Relaxed structures: BaTe

Films of BaTe with (110) faces were cut to different thicknesses. Each has the bulk's composition, and bare surfaces. The in-plane lattice was held at the bulk's, and all atoms relaxed.

The (110) surface of BaTe (Fm-3m), 4.9 Å film, relaxed in PBEsol (Quantum ESPRESSO):
4
Lattice="4.9137 0 0 0 6.9491 0 0 0 15.4565" pbc="T T F"
Te 2.457 0 6.526
Ba 2.457 3.475 6.756
Ba 0 0 8.7
Te 0 3.475 8.931

The (110) surface of BaTe (Fm-3m), 9.8 Å film, relaxed in PBEsol (Quantum ESPRESSO):
8
Lattice="4.9137 0 0 0 6.9491 0 0 0 20.3696" pbc="T T F"
Te 2.457 0 6.518
Ba 2.457 3.475 6.686
Ba 0 0 8.828
Te 0 3.475 8.939
Te 2.457 0 11.431
Ba 2.457 3.475 11.541
Ba 0 0 13.683
Te 0 3.475 13.852

The (110) surface of BaTe (Fm-3m), 14.7 Å film, relaxed in PBEsol (Quantum ESPRESSO):
12
Lattice="4.9137 0 0 0 6.9491 0 0 0 25.2827" pbc="T T F"
Te 2.457 0 6.517
Ba 2.457 3.475 6.67
Ba 0 0 8.857
Te 0 3.475 8.936
Te 2.457 0 11.415
Ba 2.457 3.475 11.467
Ba 0 0 13.816
Te 0 3.475 13.867
Te 2.457 0 16.346
Ba 2.457 3.475 16.426
Ba 0 0 18.612
Te 0 3.475 18.766

The (110) surface of BaTe (Fm-3m), 19.7 Å film, relaxed in PBEsol (Quantum ESPRESSO):
16
Lattice="4.9137 0 0 0 6.9491 0 0 0 30.1957" pbc="T T F"
Te 2.457 0 6.516
Ba 2.457 3.475 6.666
Ba 0 0 8.862
Te 0 3.475 8.934
Te 2.457 0 11.414
Ba 2.457 3.475 11.452
Ba 0 0 13.844
Te 0 3.475 13.868
Te 2.457 0 16.328
Ba 2.457 3.475 16.352
Ba 0 0 18.744
Te 0 3.475 18.782
Te 2.457 0 21.261
Ba 2.457 3.475 21.333
Ba 0 0 23.53
Te 0 3.475 23.679
